Crystal record: NbAl2Ir (P4/mmm)

NbAl2Ir was modelled from NbRu2Ir (P4/mmm; itself made from NbRu3 by substitution) by replacing Ru by Al.

How was it computed?
PBEsol: plane-wave DFT, gave the structure
PET-MAD-S 1.6: machine-learned potential, relaxed for itself

Computing times, on virtual CPUs of a shared Intel Xeon (Granite Rapids) server
Method | k-points | One run
PBEsol | 9×9×9 | 18 s on 1 CPU
r2SCAN | 9×9×9 | 91 s on 1 CPU
PET-MAD-S 1.6 | n/a | under 1 s on 1 CPU
One run is the wall time to compute the 4-atom cell from scratch, at fixed geometry with those k-points, plus any analysis of its bands, orbitals and charges, which differs between methods.

The plasma energy is the unscreened one, from the bands' slopes on the Fermi surface, which was sampled on a fine grid of its own, and not on the k-mesh. It is not the plasmon's energy, which is shifted by transitions between bands. Among metals that have been measured, Drude fits to optical data mostly come within 10% of such values for simple and noble metals. They are up to about 40% lower for transition metals and their compounds, and lower still for strongly correlated ones. The mean over directions is a root mean square, and can be far from the value in any one direction: here the values in the basal plane and along c differ by a factor of up to 1.6. Spin-orbit coupling can matter with Ir: in tests on metals with 5d elements, it lowered the plasma energy by 5% typically and 17% at most. The resistivity is only the part that phonons cause in a perfect, ordered crystal, by the Boltzmann equation with harmonic phonons and no thermal expansion. In tests, half of 39 compounds measured 1.2 to 2 times PBEsol's, in part from their defects. A third measured more, carbides often several times as much, and a few somewhat less. Spin-orbit coupling is left out, and can matter with Ir: in tests with Ta, W, Re, Ir and Pt, leaving it out put the resistivity 4 to 36% low. The mean over directions is the inverse of the mean conductivity, and is near a polycrystal's value.

Where are the atoms?
The crystal is tetragonal (P4/mmm). Its primitive cell in POSCAR format:
NbAl2Ir
1.0
3.9683 0 0
0 3.9683 0
0 0 3.8203
Nb Al Ir
1 2 1
Direct
0 0 0
0 0.5 0.5
0.5 0 0.5
0.5 0.5 0

What is known of its stability?
At 0 K, PBEsol finds no imaginary vibration in a supercell of 108 atoms.

What does the calculation predict?
Property | PBEsol | PET-MAD-S 1.6
Formation energy (eV/atom) | −0.503 | −0.582
Volume per atom (Å³) | 15.04 | 15.08
Resistivity from phonons at 300 K (mean over directions), in μΩ cm | 20.0 | n/a
Drude plasma energy (mean over directions), in eV | 5.41 | n/a

It has no band gap in PBEsol, and the states at the Fermi level are mainly Nb d and Ir d.